Relaxed structures: TaCr2

In TaCr2, one Cr atom in 16 was replaced by Li, Au or Bi. All runs used one cell of 24 atoms, in which the atoms and the lattice relaxed.

TaCr2 (Fd-3m), relaxed in r2SCAN+rVV10:
{"group": "Fd-3m", "origin": 2, "cell": {"a": 6.876}, "sites": [["Cr", "16d", 0, 0, 0.5], ["Ta", "8a", 0.125, 0.125, 0.125]]}

TaCr2 (Fd-3m), relaxed in HSE03:
{"group": "Fd-3m", "origin": 2, "cell": {"a": 6.865}, "sites": [["Cr", "16d", 0, 0, 0.5], ["Ta", "8a", 0.125, 0.125, 0.125]]}

Li substituting for Cr in TaCr2 (Fd-3m), 1 in 16, relaxed in r2SCAN:
{"group": "R-3m", "cell": {"a": 9.688, "c": 12.066}, "sites": [["Cr", "9d", 0, 0.5, 0.5], ["Cr", "18f", 0, 0.2508, 0], ["Cr", "18h", 0.0831, 0.1661, 0.6689], ["Li", "3b", 0, 0, 0.5], ["Ta", "6c", 0, 0, 0.1234], ["Ta", "18h", 0.0007, 0.5004, 0.8754]]}

Li substituting for Cr in TaCr2 (Fd-3m), 1 in 16, relaxed in PBEsol:
{"group": "R-3m", "cell": {"a": 9.635, "c": 12.001}, "sites": [["Cr", "9d", 0, 0.5, 0.5], ["Cr", "18f", 0, 0.251, 0], ["Cr", "18h", 0.0831, 0.1661, 0.6686], ["Li", "3b", 0, 0, 0.5], ["Ta", "6c", 0, 0, 0.1234], ["Ta", "18h", 0.0007, 0.5003, 0.8754]]}

Li substituting for Cr in TaCr2 (Fd-3m), 1 in 16, relaxed in r2SCAN+rVV10:
{"group": "R-3m", "cell": {"a": 9.665, "c": 12.034}, "sites": [["Cr", "9d", 0, 0.5, 0.5], ["Cr", "18f", 0, 0.2509, 0], ["Cr", "18h", 0.083, 0.1661, 0.6687], ["Li", "3b", 0, 0, 0.5], ["Ta", "6c", 0, 0, 0.1234], ["Ta", "18h", 0.0007, 0.5003, 0.8753]]}

Li substituting for Cr in TaCr2 (Fd-3m), 1 in 16, relaxed in HSE03:
{"group": "R-3m", "cell": {"a": 9.637, "c": 12.051}, "sites": [["Cr", "9d", 0, 0.5, 0.5], ["Cr", "18f", 0, 0.2508, 0], ["Cr", "18h", 0.0832, 0.1663, 0.6697], ["Li", "3b", 0, 0, 0.5], ["Ta", "6c", 0, 0, 0.1232], ["Ta", "18h", 0.0003, 0.5002, 0.8754]]}

Li substituting for Cr in TaCr2 (Fd-3m), 1 in 16, relaxed in HSE06:
{"group": "R-3m", "cell": {"a": 9.633, "c": 12.041}, "sites": [["Cr", "9d", 0, 0.5, 0.5], ["Cr", "18f", 0, 0.2508, 0], ["Cr", "18h", 0.0832, 0.1663, 0.6698], ["Li", "3b", 0, 0, 0.5], ["Ta", "6c", 0, 0, 0.1232], ["Ta", "18h", 0.0003, 0.5001, 0.8754]]}

Au substituting for Cr in TaCr2 (Fd-3m), 1 in 16, relaxed in r2SCAN:
{"group": "R-3m", "cell": {"a": 9.712, "c": 12.238}, "sites": [["Au", "3b", 0, 0, 0.5], ["Cr", "9d", 0, 0.5, 0.5], ["Cr", "18f", 0, 0.2501, 0], ["Cr", "18h", 0.0863, 0.1726, 0.6747], ["Ta", "6c", 0, 0, 0.122], ["Ta", "18h", 0.0042, 0.5021, 0.8759]]}

Au substituting for Cr in TaCr2 (Fd-3m), 1 in 16, relaxed in PBEsol:
{"group": "R-3m", "cell": {"a": 9.664, "c": 12.166}, "sites": [["Au", "3b", 0, 0, 0.5], ["Cr", "9d", 0, 0.5, 0.5], ["Cr", "18f", 0, 0.2503, 0], ["Cr", "18h", 0.0862, 0.1723, 0.6746], ["Ta", "6c", 0, 0, 0.122], ["Ta", "18h", 0.0042, 0.5021, 0.8757]]}

Au substituting for Cr in TaCr2 (Fd-3m), 1 in 16, relaxed in r2SCAN+rVV10:
{"group": "R-3m", "cell": {"a": 9.686, "c": 12.21}, "sites": [["Au", "3b", 0, 0, 0.5], ["Cr", "9d", 0, 0.5, 0.5], ["Cr", "18f", 0, 0.2502, 0], ["Cr", "18h", 0.0863, 0.1726, 0.6746], ["Ta", "6c", 0, 0, 0.1221], ["Ta", "18h", 0.0041, 0.5021, 0.8759]]}

Au substituting for Cr in TaCr2 (Fd-3m), 1 in 16, relaxed in HSE03:
{"group": "R-3m", "cell": {"a": 9.656, "c": 12.247}, "sites": [["Au", "3b", 0, 0, 0.5], ["Cr", "9d", 0, 0.5, 0.5], ["Cr", "18f", 0, 0.2497, 0], ["Cr", "18h", 0.0878, 0.1756, 0.6753], ["Ta", "6c", 0, 0, 0.1218], ["Ta", "18h", 0.0046, 0.5023, 0.8766]]}

Au substituting for Cr in TaCr2 (Fd-3m), 1 in 16, relaxed in HSE06:
{"group": "R-3m", "cell": {"a": 9.649, "c": 12.244}, "sites": [["Au", "3b", 0, 0, 0.5], ["Cr", "9d", 0, 0.5, 0.5], ["Cr", "18f", 0, 0.2496, 0], ["Cr", "18h", 0.0878, 0.1757, 0.6753], ["Ta", "6c", 0, 0, 0.1218], ["Ta", "18h", 0.0045, 0.5023, 0.8768]]}

Bi substituting for Cr in TaCr2 (Fd-3m), 1 in 16, relaxed in r2SCAN:
{"group": "R-3m", "cell": {"a": 9.822, "c": 12.198}, "sites": [["Bi", "3b", 0, 0, 0.5], ["Cr", "9d", 0, 0.5, 0.5], ["Cr", "18f", 0, 0.2479, 0], ["Cr", "18h", 0.0888, 0.1777, 0.6776], ["Ta", "6c", 0, 0, 0.122], ["Ta", "18h", 0.0083, 0.5042, 0.876]]}

Bi substituting for Cr in TaCr2 (Fd-3m), 1 in 16, relaxed in PBEsol:
{"group": "R-3m", "cell": {"a": 9.775, "c": 12.116}, "sites": [["Bi", "3b", 0, 0, 0.5], ["Cr", "9d", 0, 0.5, 0.5], ["Cr", "18f", 0, 0.248, 0], ["Cr", "18h", 0.0886, 0.1772, 0.6778], ["Ta", "6c", 0, 0, 0.1221], ["Ta", "18h", 0.0082, 0.5041, 0.876]]}

Bi substituting for Cr in TaCr2 (Fd-3m), 1 in 16, relaxed in r2SCAN+rVV10:
{"group": "R-3m", "cell": {"a": 9.798, "c": 12.164}, "sites": [["Bi", "3b", 0, 0, 0.5], ["Cr", "9d", 0, 0.5, 0.5], ["Cr", "18f", 0, 0.2479, 0], ["Cr", "18h", 0.0887, 0.1775, 0.6775], ["Ta", "6c", 0, 0, 0.122], ["Ta", "18h", 0.0081, 0.504, 0.8759]]}

Bi substituting for Cr in TaCr2 (Fd-3m), 1 in 16, relaxed in HSE03:
{"group": "R-3m", "cell": {"a": 9.773, "c": 12.185}, "sites": [["Bi", "3b", 0, 0, 0.5], ["Cr", "9d", 0, 0.5, 0.5], ["Cr", "18f", 0, 0.2474, 0], ["Cr", "18h", 0.0902, 0.1803, 0.6774], ["Ta", "6c", 0, 0, 0.1218], ["Ta", "18h", 0.0092, 0.5046, 0.8758]]}

Bi substituting for Cr in TaCr2 (Fd-3m), 1 in 16, relaxed in HSE06:
{"group": "R-3m", "cell": {"a": 9.767, "c": 12.18}, "sites": [["Bi", "3b", 0, 0, 0.5], ["Cr", "9d", 0, 0.5, 0.5], ["Cr", "18f", 0, 0.2473, 0], ["Cr", "18h", 0.0902, 0.1804, 0.6773], ["Ta", "6c", 0, 0, 0.1217], ["Ta", "18h", 0.0092, 0.5046, 0.8758]]}
